Computed properties of Pt3TeS4Se (R3)

The starting structure is that of PtS2 (P-3m1), with 1/6 of the S replaced by Te and 1/6 of the S replaced by Se in one ordered arrangement.

Method
Structure relaxed by HSE06+D3 in the program VASP. Also run on that structure: rMS-RPBEl (VASP). Relaxed separately: r2SCAN+D3(BJ) (our DFT code) and r2SCAN+rVV10 (our DFT code).

Computing times, on virtual CPUs of a shared AMD EPYC server
Method | k-points | One run
HSE06+D3 (VASP) | 3×3×3 | not given
r2SCAN+D3(BJ) (our DFT code) | 6×6×6 | 69 s on 1 CPU
r2SCAN+rVV10 (our DFT code) | 6×6×6 | 54 s on 1 CPU
rMS-RPBEl (VASP) | 6×6×6 | not given
One run is the wall time to compute the 9-atom cell from scratch, at fixed geometry with those k-points, plus any analysis of its bands, orbitals and charges, which differs between methods. Semilocal runs correct the energies, forces and stresses of HSE06+D3 (VASP) for a coarse k-mesh, and a single run's time leaves them out.

Spin-orbit coupling is left out of the properties listed below, though the crystal holds Pt and Te. The formation energy's elemental references include the S8 molecule. HSE06+D3 (VASP): In tests on layered crystals, this functional mostly had a layer's own lattice within 1%, but put the layers 2 to 3% too far apart. rMS-RPBEl is a regularised meta-GGA “made simple”, meant for molecules on metals. rMS-RPBEl typically makes a semiconductor's gap 0.8 eV too narrow. The HSE06+D3 k-mesh is coarse, which can put its gap about 0.05 eV off.

Structure
Trigonal, R3 (No. 146, hexagonal axes), with a = 6.306 Å, c = 15.520 Å
S 9b (0.3218, 0.3249, 0.2544), 3a (0, 0, 0.0714)
Se 3a (0, 0, 0.7486)
Te 3a (0, 0, 0.4252)
Pt 9b (0.3418, 0.0040, 0.3305)

Stability
At 0 K, rVV10 in our DFT code finds no imaginary vibration at the zone centre.

Properties
Property | HSE06+D3 | r2SCAN+D3(BJ) | r2SCAN+rVV10 | rMS-RPBEl
Band gap (eV) | 0.63 | 0.25 | 0.29 | 0.34
Formation energy (eV/atom) | n/a | −0.466 | −0.463 | n/a
Volume per atom (Å³) | 19.80 | 19.99 | 20.16 | n/a

In HSE06+D3 the valence edge is mainly S p; the conduction edge is mainly Pt d. rVV10 in our DFT code disagrees on the band gap, giving 0.00 eV.